Relaxed structures: InGaAl3P5

Biaxial strain was applied to InGaAl3P5 in the (010) plane. Positive strain is tensile. Indices refer to the conventional cell of the ordered crystal (Imm2). On the tetragonal axes of the simpler crystal in which Al and Ga aren't told apart, (010) is of the type {100}. The atoms and the rest of the lattice relaxed, so that the only stress is the imposed one.

InGaAl3P5 (Imm2), -2.4% biaxial strain in the (010) plane, relaxed in PBEsol (VASP):
{"group": "Imm2", "cell": {"a": 3.824, "b": 3.99, "c": 27.065}, "sites": [["Al", "2a", 0, 0, 0.0021], ["Al", "2a", 0, 0, 0.1963], ["Al", "2a", 0, 0, 0.5991], ["Ga", "2a", 0, 0, 0.4053], ["In", "2a", 0, 0, 0.8011], ["P", "2b", 0, 0.5, 0.0491], ["P", "2b", 0, 0.5, 0.2425], ["P", "2b", 0, 0.5, 0.4523], ["P", "2b", 0, 0.5, 0.6462], ["P", "2b", 0, 0.5, 0.8562]]}

InGaAl3P5 (Imm2), -1.2% biaxial strain in the (010) plane, relaxed in PBEsol (VASP):
{"group": "Imm2", "cell": {"a": 3.871, "b": 3.954, "c": 27.398}, "sites": [["Al", "2a", 0, 0, 0.0016], ["Al", "2a", 0, 0, 0.196], ["Al", "2a", 0, 0, 0.5988], ["Ga", "2a", 0, 0, 0.4048], ["In", "2a", 0, 0, 0.8006], ["P", "2b", 0, 0.5, 0.0494], ["P", "2b", 0, 0.5, 0.243], ["P", "2b", 0, 0.5, 0.4526], ["P", "2b", 0, 0.5, 0.6467], ["P", "2b", 0, 0.5, 0.8565]]}

InGaAl3P5 (Imm2), +1.2% biaxial strain in the (010) plane, relaxed in PBEsol (VASP):
{"group": "Imm2", "cell": {"a": 3.893, "b": 3.965, "c": 28.063}, "sites": [["Al", "2b", 0, 0.5, 0.4018], ["Al", "2b", 0, 0.5, 0.8045], ["Al", "2b", 0, 0.5, 0.999], ["Ga", "2b", 0, 0.5, 0.5958], ["In", "2b", 0, 0.5, 0.2001], ["P", "2a", 0, 0, 0.047], ["P", "2a", 0, 0, 0.2561], ["P", "2a", 0, 0, 0.4499], ["P", "2a", 0, 0, 0.6431], ["P", "2a", 0, 0, 0.8527]]}

InGaAl3P5 (Imm2), +2.4% biaxial strain in the (010) plane, relaxed in PBEsol (VASP):
{"group": "Imm2", "cell": {"a": 3.867, "b": 4.012, "c": 28.396}, "sites": [["Al", "2b", 0, 0.5, 0.402], ["Al", "2b", 0, 0.5, 0.8047], ["Al", "2b", 0, 0.5, 0.9992], ["Ga", "2b", 0, 0.5, 0.5961], ["In", "2b", 0, 0.5, 0.2004], ["P", "2a", 0, 0, 0.0468], ["P", "2a", 0, 0, 0.2558], ["P", "2a", 0, 0, 0.4497], ["P", "2a", 0, 0, 0.6429], ["P", "2a", 0, 0, 0.8524]]}

InGaAl3P5 (Imm2), +2.4% biaxial strain in the (010) plane, other dimensions held, relaxed in PBEsol (VASP):
{"group": "Imm2", "cell": {"a": 3.922, "b": 4.012, "c": 28.396}, "sites": [["Al", "2a", 0, 0, 0.4018], ["Al", "2a", 0, 0, 0.8045], ["Al", "2a", 0, 0, 0.999], ["Ga", "2a", 0, 0, 0.5959], ["In", "2a", 0, 0, 0.2002], ["P", "2b", 0, 0.5, 0.0469], ["P", "2b", 0, 0.5, 0.2561], ["P", "2b", 0, 0.5, 0.4499], ["P", "2b", 0, 0.5, 0.6432], ["P", "2b", 0, 0.5, 0.8526]]}
